Relaxed structures: HfO2

Biaxial strain was applied to HfO2 in the (001) plane. Positive strain is tensile. The atoms and the rest of the lattice relaxed, so that the only stress is the imposed one.

HfO2 (Pca21), relaxed in LDA (GPAW):
{"group": "Pca2_1", "cell": {"a": 5.177, "b": 4.974, "c": 4.993}, "sites": [["Hf", "4a", 0.0332, 0.2683, 0.243], ["O", "4a", 0.131, 0.0734, 0.8787], ["O", "4a", 0.2364, 0.5417, 0.4913]]}

HfO2 (Pca21), relaxed in SCAN (VASP):
{"group": "Pca2_1", "cell": {"a": 5.21, "b": 4.99, "c": 5.02}, "sites": [["Hf", "4a", 0.0322, 0.2669, 0.241], ["O", "4a", 0.1332, 0.0689, 0.8817], ["O", "4a", 0.23, 0.5383, 0.4904]]}

HfO2 (Pca21), +1% biaxial strain in the (001) plane, relaxed in PBEsol (VASP):
{"group": "Pca2_1", "cell": {"a": 5.257, "b": 5.048, "c": 4.99}, "sites": [["Hf", "4a", 0.033, 0.2669, 0.2415], ["O", "4a", 0.1332, 0.0702, 0.8806], ["O", "4a", 0.2317, 0.5379, 0.4909]]}

HfO2 (Pca21), +1% biaxial strain in the (001) plane, relaxed in SCAN (VASP):
{"group": "Pca2_1", "cell": {"a": 5.262, "b": 5.04, "c": 4.994}, "sites": [["Hf", "4a", 0.0318, 0.2656, 0.2391], ["O", "4a", 0.1351, 0.0655, 0.8843], ["O", "4a", 0.2245, 0.5344, 0.4896]]}

HfO2 (Pca21), +2% biaxial strain in the (001) plane, relaxed in PBEsol (VASP):
{"group": "Pca2_1", "cell": {"a": 5.309, "b": 5.098, "c": 4.961}, "sites": [["Hf", "4a", 0.0327, 0.2659, 0.2404], ["O", "4a", 0.1343, 0.068, 0.8819], ["O", "4a", 0.2274, 0.5348, 0.4907]]}

HfO2 (Pca21), +2% biaxial strain in the (001) plane, relaxed in SCAN (VASP):
{"group": "Pca2_1", "cell": {"a": 5.314, "b": 5.09, "c": 4.97}, "sites": [["Hf", "4a", 0.0315, 0.2639, 0.237], ["O", "4a", 0.1367, 0.0621, 0.8865], ["O", "4a", 0.2177, 0.53, 0.4895]]}

HfO2 (Pca21), +3% biaxial strain in the (001) plane, relaxed in PBEsol (VASP):
{"group": "Pca2_1", "cell": {"a": 5.361, "b": 5.148, "c": 4.937}, "sites": [["Hf", "4a", 0.0327, 0.2645, 0.2386], ["O", "4a", 0.1356, 0.0651, 0.8835], ["O", "4a", 0.2209, 0.5307, 0.4909]]}

HfO2 (Pca21), +3% biaxial strain in the (001) plane, relaxed in LDA (GPAW):
{"group": "Pca2_1", "cell": {"a": 5.332, "b": 5.123, "c": 4.899}, "sites": [["Hf", "4a", 0.0323, 0.2655, 0.2408], ["O", "4a", 0.134, 0.068, 0.8812], ["O", "4a", 0.2254, 0.5334, 0.491]]}

HfO2 (Pca21), +3% biaxial strain in the (001) plane, relaxed in SCAN (VASP):
{"group": "Pca2_1", "cell": {"a": 5.366, "b": 5.14, "c": 4.953}, "sites": [["Hf", "4a", 0.0314, 0.2618, 0.2336], ["O", "4a", 0.1391, 0.0574, 0.8892], ["O", "4a", 0.2081, 0.524, 0.4902]]}

HfO2 (Pca21), +3% biaxial strain in the (001) plane, other dimensions held, relaxed in PBEsol (VASP):
{"group": "Pca2_1", "cell": {"a": 5.361, "b": 5.148, "c": 5.021}, "sites": [["Hf", "4a", 0.0335, 0.2635, 0.235], ["O", "4a", 0.1382, 0.0605, 0.8876], ["O", "4a", 0.2159, 0.5269, 0.4903]]}

HfO2 (Pca21), +3% biaxial strain in the (001) plane, other dimensions held, relaxed in SCAN (VASP):
{"group": "Pca2_1", "cell": {"a": 5.366, "b": 5.14, "c": 5.019}, "sites": [["Hf", "4a", 0.0333, 0.261, 0.2306], ["O", "4a", 0.1405, 0.054, 0.8908], ["O", "4a", 0.2036, 0.5201, 0.4916]]}
